Relaxed structures from a DFT study of AlN (P63mc)

They can include metastable forms, forms that only their symmetry keeps from distorting, and reference structures, such as a clean host or a free molecule. Many lattices were held, and may come from another functional.

The perfect crystal (AlN), relaxed in PBEsol with the lattice free:
{"group": "P6_3mc", "cell": {"a": 3.113, "c": 4.982}, "sites": [["Al", "2b", "1/3", "2/3", 0.0015], ["N", "2b", "1/3", "2/3", 0.3835]]}
